Relaxed structures: Y8C3Se4O

One point defect at a time was put into Y8C3Se4O: Se vacancy (site 2 of 2); Se interstitial. The perfect cell has 32 atoms. Its lattice was held, and the atoms relaxed.

Y8C3Se4O (R-3m), relaxed in r2SCAN:
{"group": "R-3m", "cell": {"a": 7.481, "c": 19.542}, "sites": [["C", "9d", 0, 0.5, 0.5], ["O", "3b", 0, 0, 0.5], ["Se", "3a", 0, 0, 0], ["Se", "9e", 0, 0.5, 0], ["Y", "6c", 0, 0, 0.2354], ["Y", "18h", 0.0069, 0.5034, 0.7655]]}

Y8C3Se4O (R-3m), relaxed in PBEsol:
{"group": "R-3m", "cell": {"a": 7.39, "c": 19.355}, "sites": [["C", "9d", 0, 0.5, 0.5], ["O", "3b", 0, 0, 0.5], ["Se", "3a", 0, 0, 0], ["Se", "9e", 0, 0.5, 0], ["Y", "6c", 0, 0, 0.2356], ["Y", "18h", 0.0059, 0.5029, 0.7653]]}

A neutral Se vacancy (site 2 of 2) in Y8C3Se4O (R-3m), 32-atom cell, relaxed in r2SCAN:
{"group": "C2/m", "cell": {"a": 12.957, "b": 7.481, "c": 13.725, "beta": 108.34}, "sites": [["C", "4i", 0.2494, 0.5, 0.7466], ["C", "8j", 0.0003, 0.2502, 0.7492], ["O", "4i", 0.2483, 0.5, 0.2501], ["Se", "2a", 0, 0, 0], ["Se", "2b", 0, 0.5, 0], ["Se", "2d", 0, 0.5, 0.5], ["Se", "4e", 0.25, 0.25, 0], ["Se", "4f", 0.25, 0.25, 0.5], ["Y", "4i", 0.113, 0.5, 0.3514], ["Y", "4i", 0.1139, 0, 0.8506], ["Y", "4i", 0.1158, 0, 0.3549], ["Y", "4i", 0.118, 0.5, 0.8527], ["Y", "8j", 0.1303, 0.245, 0.1487], ["Y", "8j", 0.1313, 0.2533, 0.6475]]}

A neutral Se vacancy (site 2 of 2) in Y8C3Se4O (R-3m), 32-atom cell, relaxed in PBEsol:
{"group": "C2/m", "cell": {"a": 12.8, "b": 7.39, "c": 13.59, "beta": 108.3}, "sites": [["C", "4i", 0.2491, 0.5, 0.7459], ["C", "8j", 0.0003, 0.2499, 0.7491], ["O", "4i", 0.2492, 0.5, 0.2505], ["Se", "2a", 0, 0, 0], ["Se", "2b", 0, 0.5, 0], ["Se", "2d", 0, 0.5, 0.5], ["Se", "4e", 0.25, 0.25, 0], ["Se", "4f", 0.25, 0.25, 0.5], ["Y", "4i", 0.1137, 0.5, 0.3519], ["Y", "4i", 0.1146, 0, 0.8512], ["Y", "4i", 0.1162, 0, 0.3549], ["Y", "4i", 0.118, 0.5, 0.8531], ["Y", "8j", 0.1305, 0.2458, 0.1483], ["Y", "8j", 0.1316, 0.2529, 0.6476]]}

A neutral Se interstitial in Y8C3Se4O (R-3m), 32-atom cell, relaxed in r2SCAN:
33
Lattice="3.7403 -6.4784 0 3.7403 6.4784 0 -3.7403 -2.1595 13.0281" pbc="T T T"
Y 3.669 -4.556 1.791
Y 1.629 -1.023 1.791
Y 5.671 -1.045 1.927
Y 3.691 2.131 1.878
C 1.842 -5.22 3.103
C 0.14 -2.273 3.103
Se 3.53 -2.281 3.074
C 1.81 1.045 3.207
O 5.56 -1.109 4.125
Y 1.65 -3.366 4.571
Y -0.085 -0.049 4.589
Y 3.775 0.036 4.634
Y 1.918 3.252 4.634
Se 3.691 -4.345 6.504
Se 1.822 -1.109 6.504
Se 3.674 2.121 6.579
Se -1.87 -1.08 6.792
Y 3.68 -2.194 8.424
Y 1.847 1.067 8.432
Y 1.783 -5.387 8.47
Y -0.034 -2.241 8.47
C 1.817 -3.27 9.762
O -0.047 -0.027 9.789
C 3.667 -0.026 9.773
C 1.811 3.188 9.773
Y -0.067 -4.358 11.117
Y -1.959 -1.131 11.08
Y 1.827 -1.112 11.058
Y -0.049 2.139 11.058
Se 3.633 -2.221 12.867
Se 1.791 1.034 12.937
Se 1.818 -5.425 12.973
Se -0.049 -2.192 12.973

A neutral Se interstitial in Y8C3Se4O (R-3m), 32-atom cell, relaxed in PBEsol:
33
Lattice="3.695 -6.4 0 3.695 6.4 0 -3.695 -2.1333 12.9033" pbc="T T T"
Y 3.629 -4.498 1.766
Y 1.614 -1.008 1.766
Y 5.596 -1.036 1.884
Y 3.643 2.103 1.86
C 1.822 -5.16 3.08
Se 3.488 -2.253 3.051
C 0.137 -2.242 3.08
C 1.791 1.034 3.181
O 5.495 -1.094 4.071
Y 1.634 -3.323 4.548
Y -0.075 -0.043 4.547
Y 3.718 0.037 4.597
Y 1.891 3.202 4.597
Se 3.644 -4.293 6.443
Se 1.799 -1.097 6.443
Se 3.628 2.095 6.525
Se -1.851 -1.069 6.701
Y 3.636 -2.167 8.34
Y 1.818 1.05 8.349
Y 1.767 -5.328 8.385
Y -0.035 -2.206 8.385
C 1.796 -3.23 9.671
O -0.05 -0.029 9.69
C 3.624 -0.026 9.678
C 1.79 3.152 9.678
Y -0.066 -4.305 11.013
Y -1.929 -1.114 10.977
Y 1.8 -1.095 10.956
Y -0.048 2.106 10.956
Se 3.59 -2.194 12.737
Se 1.772 1.023 12.826
Se 1.796 -5.359 12.853
Se -0.048 -2.165 12.853
